Relaxed structures: Cd4HgS3Te2

One point defect at a time was put into Cd4HgS3Te2: S vacancy (site 1 of 3); Hg-on-Te antisite (next to 3 Cd and 1 Hg); Hg-on-Te antisite (next to 2 Cd and 2 Hg). The perfect cell has 30 atoms. Its lattice was held, and the atoms relaxed.

A neutral S vacancy (site 1 of 3) in Cd4HgS3Te2 (Cm), 30-atom cell, relaxed in HSE06:
29
Lattice="7.2231 -6.5376 -0.0176 7.2231 6.5376 -0.0176 -5.2757 0 9.2435" pbc="T T T"
Cd 7.397 2.051 -0.015
Cd 7.6 -2.483 0.39
S 7.935 4.251 1.293
S 7.937 -0.033 1.374
Cd 2.557 2.348 2.01
Cd 3.194 -2.128 2.069
Cd 10.38 0.111 2.177
Cd 6.763 -4.152 3.072
S 3.715 0.123 3.236
S 3.805 4.371 3.233
S 4.036 -4.268 3.283
Cd 6.285 0.099 3.366
Cd 6.365 4.382 3.367
Te 0.011 0.117 4.818
Te 7.271 2.229 4.928
Te 7.185 -2.083 4.968
Cd 2.86 -4.308 5.595
Cd 2.755 -0.072 5.637
Cd 2.763 4.324 5.556
S -3.849 -0.033 6.857
S 3.256 2.158 6.92
S 3.206 -2.219 7.072
Hg -1.231 0.034 7.328
Hg 5.828 2.245 7.322
Hg 5.759 -2.248 7.366
Te -0.503 -2.178 8.949
Te 6.54 0.022 8.922
Cd 2.017 5.99 8.852
Te -0.767 2.169 9.063

A neutral S vacancy (site 1 of 3) in Cd4HgS3Te2 (Cm), 30-atom cell, relaxed in PBEsol:
29
Lattice="7.1482 -6.4738 -0.0213 7.1482 6.4738 -0.0213 -5.226 0 9.1438" pbc="T T T"
Cd 7.324 2.025 -0.014
Cd 7.534 -2.502 0.417
S 7.859 -0.052 1.35
S 7.859 4.201 1.277
Cd 3.167 -2.105 2.045
Cd 2.493 2.313 2
Cd 10.27 0.117 2.166
Cd 6.723 -4.099 2.969
S 4.025 -4.218 3.243
S 3.658 0.138 3.2
S 3.75 4.317 3.191
Cd 6.207 0.103 3.308
Cd 6.286 4.34 3.316
Te 0.006 0.134 4.733
Te 7.089 -2.067 4.897
Te 7.207 2.208 4.856
Cd 2.844 -4.261 5.528
Cd 2.712 4.282 5.495
Cd 2.712 -0.089 5.585
S -3.801 -0.03 6.77
S 3.205 2.132 6.837
S 3.154 -2.204 7.018
Hg -1.214 0.054 7.238
Hg 5.754 2.237 7.23
Hg 5.696 -2.225 7.299
Cd 1.998 5.93 8.747
Te 6.468 0.035 8.834
Te -0.48 -2.146 8.856
Te -0.766 2.147 9.007

A neutral S vacancy (site 1 of 3) in Cd4HgS3Te2 (Cm), 30-atom cell, relaxed in r2SCAN:
29
Lattice="7.2168 -6.5405 -0.0271 7.2168 6.5405 -0.0271 -5.2832 0 9.2283" pbc="T T T"
Cd 7.399 2.042 -0.023
Cd 7.607 -2.525 0.406
S 7.931 4.245 1.276
S 7.931 -0.05 1.354
Cd 2.509 2.339 2.006
Cd 3.188 -2.126 2.069
Cd 10.361 0.117 2.181
Cd 6.768 -4.146 3.009
S 3.692 0.137 3.227
S 3.78 4.361 3.217
S 4.042 -4.263 3.275
Cd 6.262 0.105 3.331
Cd 6.337 4.378 3.331
Te 0.004 0.121 4.774
Te 7.158 -2.084 4.935
Te 7.269 2.233 4.891
Cd 2.742 4.327 5.544
Cd 2.867 -4.306 5.586
Cd 2.742 -0.086 5.632
S -3.846 -0.031 6.839
S 3.231 2.156 6.895
S 3.184 -2.222 7.073
Hg -1.206 0.054 7.301
Hg 5.816 2.264 7.287
Hg 5.755 -2.245 7.354
Cd 2.009 5.989 8.818
Te -0.501 -2.169 8.94
Te 6.529 0.039 8.912
Te -0.779 2.171 9.075

A neutral Hg-on-Te antisite (next to 3 Cd and 1 Hg) in Cd4HgS3Te2 (Cm), 30-atom cell, relaxed in HSE06:
30
Lattice="7.2231 -6.5376 -0.0176 7.2231 6.5376 -0.0176 -5.2757 0 9.2435" pbc="T T T"
Cd 0.222 0.026 0.041
Cd 7.445 2.153 0.023
S 7.91 -4.291 1.238
S 7.91 -0.068 1.238
S 7.818 4.358 1.368
Cd 3.057 -2.179 2.003
Cd 10.277 -0.092 2.172
Cd 3.054 2.272 2.19
Cd 6.16 -4.493 3.017
Cd 6.16 0.135 3.017
S 3.68 -4.362 3.256
S 3.68 0.004 3.256
S 3.712 4.358 3.538
Cd 6.359 4.358 3.544
Hg 6.961 -2.179 4.498
Te -0.06 0.172 4.935
Te 7.163 2.007 4.918
Cd 2.731 -4.275 5.674
Cd 2.731 -0.083 5.674
Cd 2.704 4.358 5.922
S 3.424 -2.179 6.854
S 3.3 -6.442 6.982
S 3.3 2.083 6.982
Hg 7.436 -2.179 7.283
Hg -1.381 0.131 7.423
Hg 5.842 2.048 7.405
Te -0.672 -2.179 8.864
Cd 2.18 -2.179 9.017
Te 6.568 -0.066 9.053
Te -0.655 2.245 9.071

A neutral Hg-on-Te antisite (next to 3 Cd and 1 Hg) in Cd4HgS3Te2 (Cm), 30-atom cell, relaxed in PBEsol:
30
Lattice="7.1482 -6.4738 -0.0213 7.1482 6.4738 -0.0213 -5.226 0 9.1438" pbc="T T T"
Cd 0.196 0.019 0.036
Cd 7.344 2.139 0.014
S 7.833 -4.252 1.208
S 7.833 -0.064 1.208
S 7.726 4.316 1.342
Cd 3.018 -2.158 1.982
Cd 10.17 -0.087 2.16
Cd 3.022 2.245 2.182
Cd 6.103 -4.398 2.988
Cd 6.103 0.082 2.988
S 3.639 -4.313 3.229
S 3.639 -0.003 3.229
S 3.672 4.316 3.505
Cd 6.286 4.316 3.496
Hg 6.948 -2.158 4.45
Te 7.103 1.981 4.846
Te -0.046 0.177 4.868
Cd 2.704 -4.215 5.627
Cd 2.704 -0.1 5.627
Cd 2.621 4.316 5.841
S 3.473 -2.158 6.793
S 3.24 -6.384 6.893
S 3.24 2.068 6.893
Hg 7.334 -2.158 7.215
Hg -1.385 0.105 7.317
Hg 5.763 2.053 7.295
Te -0.648 -2.158 8.778
Cd 2.182 -2.158 8.91
Te 6.466 -0.063 8.941
Te -0.682 2.221 8.962

A neutral Hg-on-Te antisite (next to 3 Cd and 1 Hg) in Cd4HgS3Te2 (Cm), 30-atom cell, relaxed in r2SCAN:
30
Lattice="7.2168 -6.5405 -0.0271 7.2168 6.5405 -0.0271 -5.2832 0 9.2283" pbc="T T T"
Cd 0.206 0.009 0.035
Cd 7.423 2.171 0.008
S 7.903 -4.301 1.214
S 7.903 -0.06 1.214
S 7.814 4.36 1.361
Cd 3.059 -2.18 2.006
Cd 10.258 -0.082 2.172
Cd 3.041 2.262 2.199
Cd 6.145 -4.528 2.978
Cd 6.145 0.168 2.978
S 3.671 -4.361 3.262
S 3.671 0 3.262
S 3.704 4.36 3.524
Cd 6.348 4.36 3.532
Hg 6.895 -2.18 4.394
Te -0.06 0.172 4.931
Te 7.157 2.008 4.904
Cd 2.728 -4.269 5.681
Cd 2.728 -0.091 5.681
Cd 2.698 4.36 5.891
S 3.471 -2.18 6.846
S 3.28 -6.449 6.959
S 3.28 2.089 6.959
Hg 7.431 -2.18 7.174
Hg -1.383 0.148 7.433
Hg 5.834 2.032 7.406
Te -0.668 -2.18 8.858
Cd 2.187 -2.18 8.99
Te 6.533 -0.102 9.034
Te -0.684 2.282 9.061

A neutral Hg-on-Te antisite (next to 2 Cd and 2 Hg) in Cd4HgS3Te2 (Cm), 30-atom cell, relaxed in HSE06:
30
Lattice="7.2231 -6.5376 -0.0176 7.2231 6.5376 -0.0176 -5.2757 0 9.2435" pbc="T T T"
Cd 0.718 0 0.084
Hg 12.283 0 0.547
S 7.867 0 1.169
S 7.961 -4.32 1.28
S 7.961 4.32 1.28
Cd 3.222 -2.224 1.996
Cd 3.222 2.224 1.996
Cd 10.02 0 2.453
S 3.839 0 3.178
S 3.826 -4.371 3.307
Cd 6.403 0 3.309
S 3.826 4.371 3.307
Cd 6.41 -4.389 3.353
Cd 6.41 4.389 3.353
Te 7.215 -2.173 4.873
Te 7.215 2.173 4.873
Te -0.06 0 4.967
Cd 2.695 0 5.515
Cd 2.733 -4.32 5.658
Cd 2.733 4.32 5.658
S 3.213 -2.142 6.855
S -3.933 0 6.914
S 3.213 2.142 6.855
Hg 5.746 -1.384 7.237
Hg 5.746 1.384 7.237
Hg -1.307 0 7.499
Te -0.744 -2.491 8.748
Te -0.744 2.491 8.748
Cd 2.052 -2.203 9.113
Cd 2.052 2.203 9.113

A neutral Hg-on-Te antisite (next to 2 Cd and 2 Hg) in Cd4HgS3Te2 (Cm), 30-atom cell, relaxed in PBEsol:
30
Lattice="7.1482 -6.4738 -0.0213 7.1482 6.4738 -0.0213 -5.226 0 9.1438" pbc="T T T"
Cd 0.68 0 0.067
Hg 12.177 0 0.595
S 7.77 0 1.136
S 7.874 -4.269 1.248
S 7.874 4.269 1.248
Cd 3.188 -2.188 1.971
Cd 3.188 2.188 1.971
Cd 9.923 0 2.381
S 3.813 0 3.143
Cd 6.326 -4.357 3.283
S 3.772 -4.321 3.262
Cd 6.361 0 3.28
S 3.772 4.321 3.262
Cd 6.326 4.357 3.283
Te 7.113 -2.169 4.835
Te 7.113 2.169 4.835
Te -0.039 0 4.897
Cd 2.697 0 5.461
Cd 2.682 -4.264 5.585
Cd 2.682 4.264 5.585
S 3.213 -2.119 6.783
S 10.375 0 6.772
S 3.213 2.119 6.783
Hg 5.727 -1.378 7.241
Hg 5.727 1.378 7.241
Hg -1.341 0 7.379
Te -0.749 -2.474 8.642
Te -0.749 2.474 8.642
Cd 2.021 -2.178 8.997
Cd 2.021 2.178 8.997

A neutral Hg-on-Te antisite (next to 2 Cd and 2 Hg) in Cd4HgS3Te2 (Cm), 30-atom cell, relaxed in r2SCAN:
30
Lattice="7.2168 -6.5405 -0.0271 7.2168 6.5405 -0.0271 -5.2832 0 9.2283" pbc="T T T"
Cd 0.708 0 0.067
Hg 12.308 0 0.618
S 7.854 0 1.133
S 7.948 -4.319 1.251
S 7.948 4.319 1.251
Cd 3.211 -2.219 1.993
Cd 3.211 2.219 1.993
Cd 10.006 0 2.415
S 3.832 0 3.163
S 3.806 -4.371 3.29
Cd 6.388 -4.393 3.315
Cd 6.401 0 3.284
S 3.806 4.371 3.29
Cd 6.388 4.393 3.315
Te 7.184 -2.181 4.852
Te -0.058 0 4.939
Te 7.184 2.181 4.852
Cd 2.702 0 5.505
Cd 2.707 -4.315 5.637
Cd 2.707 4.315 5.637
S 3.219 -2.143 6.83
S 10.474 0 6.828
S 3.219 2.143 6.83
Hg 5.769 -1.374 7.277
Hg 5.769 1.374 7.277
Hg -1.321 0 7.473
Te -0.759 -2.497 8.732
Te -0.759 2.497 8.732
Cd 2.039 -2.204 9.071
Cd 2.039 2.204 9.071
